Relaxed structures: SrZrO3

In SrZrO3, every Sr atom was replaced by Ca, Ba or Pb. Each began in the structure of SrZrO3, and the atoms and the lattice relaxed within its symmetry.

BaZrO3 (Pm-3m), held on the lattice of SrZrO3, relaxed in PBE (VASP):
{"group": "Pm-3m", "cell": {"a": 4.175}, "sites": [["Ba", "1a", 0, 0, 0], ["O", "3c", 0, 0.5, 0.5], ["Zr", "1b", 0.5, 0.5, 0.5]]}
